Computed properties of SrPd7 (Fm-3m)

SrPd7 was derived from CaPd7 (Fm-3m) by replacing Ca by Sr.

The geometry is from r2SCAN (500 eV cutoff) under symmetry constraints. Values from the hybrid HSE06 and PBEsol follow a separate relaxation.

Computing times, on virtual CPUs of a shared AMD EPYC server
Method | k-points | One run
r2SCAN | 9×9×9 | 35 s on 1 CPU
PBEsol | 9×9×9 | 26 s on 1 CPU
r2SCAN+D3(BJ)-ATM+SOC | 9×9×9 | 80 s on 1 CPU
HSE06 | 7×7×7 | 35 s on 8 CPUs
HSE12 | 7×7×7 | 36 s on 8 CPUs
One run is the wall time to compute the 8-atom cell from scratch, at fixed geometry with those k-points, plus any analysis of its bands, orbitals and charges, which differs between methods.

The resistivity is only the part that phonons cause in a perfect, ordered crystal, by the Boltzmann equation with harmonic phonons and no thermal expansion. In tests, half of 74 compounds measured 1.1 to 2 times r2SCAN's value, or 1.2 to 2.1 times PBEsol's, in part from their defects. A quarter measured more, carbides often several times as much, and a few about a third less than was computed. HSE06 tends to make a metal's bands too wide and its moments too large, so a GGA is often nearer to measurement. The density of states is a broadened average over interpolated bands, and can be 20% or more from the value at the Fermi level itself.

data_SrPd7
_symmetry_space_group_name_H-M 'Fm-3m'
_symmetry_Int_Tables_number 225
_cell_length_a 8.072
_cell_length_b 8.072
_cell_length_c 8.072
_cell_angle_alpha 90
_cell_angle_beta 90
_cell_angle_gamma 90
loop_
_atom_site_label
_atom_site_fract_x
_atom_site_fract_y
_atom_site_fract_z
Sr1 0 0 0
Pd1 0 0 0.5
Pd2 0 0.25 0.25

Property | Method and value
Formation energy (eV/atom) | r2SCAN gives −0.177, HSE06 gives −0.249, PBEsol gives −0.143
Volume per atom (Å³) | r2SCAN gives 16.44, HSE06 gives 16.51, PBEsol gives 15.93
Resistivity from phonons at 300 K (mean over directions), in μΩ cm | r2SCAN gives 21.7, PBEsol gives 19.7
Bulk modulus (GPa) | HSE06 gives 124, PBEsol gives 149
Density of states at E_F (states/eV per atom) | r2SCAN gives 1.32, HSE06 gives 0.99, PBEsol gives 1.39
Shear modulus (GPa) | PBEsol gives 46

It has no band gap in r2SCAN, and the states at the Fermi level are mainly Pd d. It has none in HSE06 or HSE12 either.

At 0 K, r2SCAN finds no imaginary vibration in a supercell of 64 atoms.